Relaxed structures: ZrAg

In ZrAg, every Zr atom was replaced by Sc, Ti, Hf or Ta. Each began in the structure of ZrAg, and the atoms and the lattice relaxed within its symmetry.

ZrAg (P4/nmm), relaxed in LDA (GPAW):
{"group": "P4/nmm", "origin": 2, "cell": {"a": 3.414, "c": 6.431}, "sites": [["Ag", "2c", 0.25, 0.25, 0.3865], ["Zr", "2c", 0.25, 0.25, 0.8548]]}

ZrAg (P4/nmm), relaxed in LAK (VASP):
{"group": "P4/nmm", "origin": 2, "cell": {"a": 3.553, "c": 6.781}, "sites": [["Ag", "2c", 0.25, 0.25, 0.3845], ["Zr", "2c", 0.25, 0.25, 0.8591]]}

ZrAg (P4/nmm), relaxed in rev-vdW-DF2 (CP2K):
{"group": "P4/nmm", "origin": 2, "cell": {"a": 3.48, "c": 6.613}, "sites": [["Ag", "2c", 0.25, 0.25, 0.385], ["Zr", "2c", 0.25, 0.25, 0.8575]]}

ScAg (P4/nmm), relaxed in r2SCAN (VASP):
{"group": "P4/nmm", "origin": 2, "cell": {"a": 3.538, "c": 6.511}, "sites": [["Ag", "2c", 0.25, 0.25, 0.3824], ["Sc", "2c", 0.25, 0.25, 0.8436]]}

ScAg (P4/nmm), relaxed in PBEsol (VASP):
{"group": "P4/nmm", "origin": 2, "cell": {"a": 3.488, "c": 6.45}, "sites": [["Ag", "2c", 0.25, 0.25, 0.383], ["Sc", "2c", 0.25, 0.25, 0.8443]]}

ScAg (P4/nmm), relaxed in LAK (VASP):
{"group": "P4/nmm", "origin": 2, "cell": {"a": 3.603, "c": 6.692}, "sites": [["Ag", "2c", 0.25, 0.25, 0.3808], ["Sc", "2c", 0.25, 0.25, 0.8534]]}

TiAg (P4/nmm), relaxed in r2SCAN (VASP):
{"group": "P4/nmm", "origin": 2, "cell": {"a": 3.24, "c": 6.434}, "sites": [["Ag", "2c", 0.25, 0.25, 0.3715], ["Ti", "2c", 0.25, 0.25, 0.8734]]}

TiAg (P4/nmm), relaxed in LAK (VASP):
{"group": "P4/nmm", "origin": 2, "cell": {"a": 3.238, "c": 6.867}, "sites": [["Ag", "2c", 0.25, 0.25, 0.3681], ["Ti", "2c", 0.25, 0.25, 0.8798]]}

HfAg (P4/nmm), relaxed in r2SCAN (VASP):
{"group": "P4/nmm", "origin": 2, "cell": {"a": 3.426, "c": 6.55}, "sites": [["Ag", "2c", 0.25, 0.25, 0.3845], ["Hf", "2c", 0.25, 0.25, 0.858]]}

HfAg (P4/nmm), relaxed in LAK (VASP):
{"group": "P4/nmm", "origin": 2, "cell": {"a": 3.461, "c": 6.837}, "sites": [["Ag", "2c", 0.25, 0.25, 0.3826], ["Hf", "2c", 0.25, 0.25, 0.8626]]}

TaAg (P4/nmm), relaxed in LDA (GPAW):
{"group": "P4/nmm", "origin": 2, "cell": {"a": 3.354, "c": 5.964}, "sites": [["Ag", "2c", 0.25, 0.25, 0.3837], ["Ta", "2c", 0.25, 0.25, 0.8822]]}

TaAg (P4/nmm), relaxed in LAK (VASP):
{"group": "P4/nmm", "origin": 2, "cell": {"a": 3.453, "c": 6.354}, "sites": [["Ag", "2c", 0.25, 0.25, 0.3811], ["Ta", "2c", 0.25, 0.25, 0.891]]}

TaAg (P4/nmm), relaxed in rev-vdW-DF2 (CP2K):
{"group": "P4/nmm", "origin": 2, "cell": {"a": 3.411, "c": 6.147}, "sites": [["Ag", "2c", 0.25, 0.25, 0.3817], ["Ta", "2c", 0.25, 0.25, 0.8865]]}

TaAg (P4/nmm), held on the lattice of ZrAg, relaxed in r2SCAN (VASP):
{"group": "P4/nmm", "origin": 2, "cell": {"a": 3.481, "c": 6.605}, "sites": [["Ag", "2c", 0.25, 0.25, 0.3757], ["Ta", "2c", 0.25, 0.25, 0.8966]]}

TaAg (P4/nmm), held on the lattice of ZrAg, relaxed in PBEsol (VASP):
{"group": "P4/nmm", "origin": 2, "cell": {"a": 3.445, "c": 6.53}, "sites": [["Ag", "2c", 0.25, 0.25, 0.3763], ["Ta", "2c", 0.25, 0.25, 0.8935]]}

TaAg (P4/nmm), held on the lattice of ZrAg, relaxed in LAK (VASP):
{"group": "P4/nmm", "origin": 2, "cell": {"a": 3.553, "c": 6.788}, "sites": [["Ag", "2c", 0.25, 0.25, 0.3742], ["Ta", "2c", 0.25, 0.25, 0.9037]]}
